Relaxed structures: Cd3O2Cl2

Films of Cd3O2Cl2 with (001) faces were cut to different thicknesses. Each has the bulk's composition, and bare surfaces. The in-plane lattice was held at the bulk's, and all atoms relaxed.

Cd3O2Cl2 (P21/c), relaxed in r2SCAN (VASP):
{"group": "P2_1/c", "cell": {"a": 6.435, "b": 6.75, "c": 6.7, "beta": 115.88}, "sites": [["Cd", "2a", 0, 0, 0], ["Cd", "4e", 0.4116, 0.6262, 0.27], ["Cl", "4e", 0.1915, 0.1358, 0.4328], ["O", "4e", 0.3323, 0.6139, 0.5632]]}

Cd3O2Cl2 (P21/c), relaxed in PBEsol (VASP):
{"group": "P2_1/c", "cell": {"a": 6.404, "b": 6.724, "c": 6.623, "beta": 115.77}, "sites": [["Cd", "2a", 0, 0, 0], ["Cd", "4e", 0.412, 0.6242, 0.2664], ["Cl", "4e", 0.1926, 0.1368, 0.4344], ["O", "4e", 0.3316, 0.6138, 0.5616]]}

The (001) surface of Cd3O2Cl2 (P21/c), 6.0 Å film, relaxed in r2SCAN (VASP):
14
Lattice="6.4349 0 0 0 6.7503 0 0 0 18.7689" pbc="T T F"
Cl 0.937 0.225 6.556
O 3.112 3.136 7.279
Cd 2.002 4.947 7.401
Cd 4.99 3.494 8.037
Cl 4.255 6.213 8.188
Cd 1.857 1.833 8.424
O 0.531 3.778 8.679
O 1.562 0.403 10.09
Cd 0.236 5.208 10.345
Cl 4.273 2.838 10.58
Cd 3.538 0.119 10.732
Cd 0.091 1.572 11.368
O 5.416 6.511 11.489
Cl 1.156 3.6 12.213

The (001) surface of Cd3O2Cl2 (P21/c), 6.0 Å film, relaxed in PBEsol (VASP):
14
Lattice="6.4038 0 0 0 6.7244 0 0 0 18.7689" pbc="T T F"
Cl 0.919 0.214 6.567
O 3.079 3.124 7.287
Cd 1.975 4.934 7.42
Cd 4.931 3.509 8.093
Cl 4.225 6.183 8.162
Cd 1.824 1.814 8.409
O 0.518 3.757 8.69
O 1.565 0.395 10.079
Cd 0.259 5.176 10.36
Cl 4.262 2.821 10.606
Cd 3.556 0.147 10.676
Cd 0.108 1.572 11.349
O 5.408 6.486 11.482
Cl 1.164 3.577 12.202

The (001) surface of Cd3O2Cl2 (P21/c), 8.9 Å film, relaxed in r2SCAN (VASP):
21
Lattice="6.4349 0 0 0 6.7503 0 0 0 21.7511" pbc="T T F"
Cl 1.106 0.319 6.54
O 3.182 3.138 7.217
Cd 2.16 4.987 7.185
Cd 5.08 3.434 7.906
O 0.597 3.918 8.406
Cl 4.36 6.175 8.357
Cd 1.881 2.013 8.518
Cd 0.307 5.454 9.941
O 1.56 0.609 10.113
Cl 4.799 2.41 10.419
Cd 3.54 0 10.876
Cl 2.282 4.34 11.332
O 5.521 6.141 11.638
Cd 0.339 1.296 11.811
Cd 5.199 4.738 13.233
O 0.049 2.832 13.345
Cl 2.721 0.575 13.394
Cd 2.001 3.316 13.845
O 3.899 3.613 14.535
Cd 4.921 1.764 14.566
Cl 5.975 6.431 15.211

The (001) surface of Cd3O2Cl2 (P21/c), 8.9 Å film, relaxed in PBEsol (VASP):
21
Lattice="6.4038 0 0 0 6.7244 0 0 0 21.7511" pbc="T T F"
Cl 1.12 0.304 6.545
O 3.153 3.12 7.217
Cd 2.143 4.971 7.23
Cd 5.025 3.445 7.963
O 0.587 3.885 8.438
Cl 4.34 6.136 8.382
Cd 1.861 1.978 8.501
Cd 0.318 5.409 9.974
O 1.546 0.6 10.108
Cl 4.741 2.382 10.422
Cd 3.523 0 10.876
Cl 2.305 4.342 11.329
O 5.501 6.124 11.644
Cd 0.325 1.316 11.777
O 0.055 2.84 13.314
Cd 5.185 4.746 13.25
Cl 2.707 0.589 13.369
Cd 2.022 3.279 13.788
Cd 4.903 1.754 14.521
O 3.893 3.604 14.534
Cl 5.927 6.42 15.206

The (001) surface of Cd3O2Cl2 (P21/c), 11.9 Å film, relaxed in r2SCAN (VASP):
28
Lattice="6.4349 0 0 0 6.7503 0 0 0 24.7334" pbc="T T F"
Cl 1.16 0.279 6.525
O 3.288 3.083 7.141
Cd 2.284 4.942 7.066
Cd 5.182 3.413 7.837
Cl 4.408 6.166 8.239
O 0.716 3.896 8.3
Cd 1.979 1.993 8.476
Cd 0.461 5.455 9.785
O 1.639 0.614 10.103
Cl 4.944 2.443 10.339
Cd 3.63 0.044 10.796
Cl 2.389 4.385 11.413
O 5.574 6.041 11.42
Cd 0.371 1.123 11.862
Cd 5.263 4.498 12.871
Cl 3.245 1.01 13.321
O 0.059 2.666 13.313
Cd 2.003 3.419 13.937
Cl 0.689 5.818 14.395
O 3.994 3.989 14.63
Cd 5.173 2.079 14.948
Cd 3.655 5.368 16.257
O 4.917 0.521 16.433
Cl 1.226 2.791 16.494
Cd 0.452 0.038 16.896
O 2.345 6.458 17.593
Cd 3.349 1.567 17.667
Cl 4.473 3.654 18.208

The (001) surface of Cd3O2Cl2 (P21/c), 11.9 Å film, relaxed in PBEsol (VASP):
28
Lattice="6.4038 0 0 0 6.7244 0 0 0 24.7334" pbc="T T F"
Cl 1.166 0.267 6.517
O 3.253 3.074 7.14
Cd 2.253 4.931 7.119
Cd 5.12 3.433 7.896
O 0.7 3.86 8.345
Cl 4.381 6.123 8.275
Cd 1.956 1.95 8.445
Cd 0.47 5.385 9.855
O 1.617 0.599 10.086
Cl 4.856 2.422 10.338
Cd 3.602 0.037 10.798
Cl 2.4 4.394 11.444
O 5.55 6.041 11.447
Cd 0.348 1.192 11.789
Cd 5.258 4.555 12.945
Cl 3.206 1.032 13.289
O 0.056 2.679 13.286
Cd 2.004 3.399 13.936
Cl 0.75 5.784 14.395
O 3.989 3.961 14.647
Cd 5.136 2.022 14.879
Cd 3.65 5.312 16.288
O 4.906 0.497 16.388
Cl 1.225 2.761 16.458
Cd 0.486 0.071 16.837
Cd 3.353 1.569 17.615
O 2.353 6.436 17.593
Cl 4.44 3.629 18.216

The (001) surface of Cd3O2Cl2 (P21/c), 14.9 Å film, relaxed in r2SCAN (VASP):
35
Lattice="6.4349 0 0 0 6.7503 0 0 0 27.7157" pbc="T T F"
Cl 1.066 0.36 6.817
Cd 2.25 4.99 7.094
O 3.21 3.122 7.294
Cd 5.121 3.441 7.906
O 0.627 4.001 8.295
Cl 4.33 6.267 8.25
Cd 1.922 2.228 8.81
Cd 0.387 5.75 9.576
O 1.618 0.71 10.299
Cl 5.016 2.41 10.438
Cd 3.565 6.715 10.87
Cl 2.24 4.298 11.206
O 5.539 5.991 11.34
Cd 0.33 0.89 12.164
Cd 5.393 4.212 12.501
Cl 3.45 0.935 13.418
O 0.15 2.602 13.443
Cd 2.093 3.375 13.858
O 4.036 4.148 14.272
Cl 0.736 5.815 14.297
Cd 5.228 2.538 15.215
Cd 3.856 5.861 15.552
O 5.082 0.759 16.376
Cl 1.946 2.452 16.51
Cd 0.621 0.035 16.845
Cl 5.605 4.34 17.278
O 2.568 6.04 17.417
Cd 3.799 1 18.14
Cd 2.264 4.522 18.906
O 3.559 2.749 19.421
Cl 6.291 0.484 19.465
Cd 5.5 3.309 19.81
O 0.976 3.628 20.421
Cd 1.936 1.76 20.621
Cl 3.12 6.39 20.899

The (001) surface of Cd3O2Cl2 (P21/c), 14.9 Å film, relaxed in PBEsol (VASP):
35
Lattice="6.4038 0 0 0 6.7244 0 0 0 27.7157" pbc="T T F"
Cl 1.242 0.358 6.552
Cd 2.349 5.011 7.069
O 3.323 3.145 7.151
Cd 5.186 3.498 7.897
O 0.764 3.95 8.263
Cl 4.456 6.229 8.253
Cd 2.016 2.077 8.498
Cd 0.555 5.541 9.708
O 1.705 0.698 10.109
Cl 5.019 2.525 10.4
Cd 3.674 0.083 10.804
Cl 2.387 4.41 11.317
O 5.638 6.069 11.359
Cd 0.441 1.125 11.896
Cd 5.398 4.424 12.669
Cl 3.334 0.982 13.286
O 0.13 2.647 13.351
Cd 2.083 3.362 13.858
O 4.036 4.077 14.364
Cl 0.832 5.742 14.43
Cd 5.172 2.301 15.047
Cd 3.725 5.6 15.82
O 4.931 0.655 16.357
Cl 1.779 2.314 16.398
Cd 0.492 6.641 16.911
Cl 5.551 4.199 17.316
O 2.461 6.026 17.607
Cd 3.611 1.184 18.008
Cd 2.15 4.648 19.217
Cl 6.113 0.495 19.463
O 3.402 2.775 19.452
Cd 5.384 3.227 19.819
Cd 1.817 1.714 20.647
O 0.843 3.579 20.565
Cl 2.924 6.367 21.164
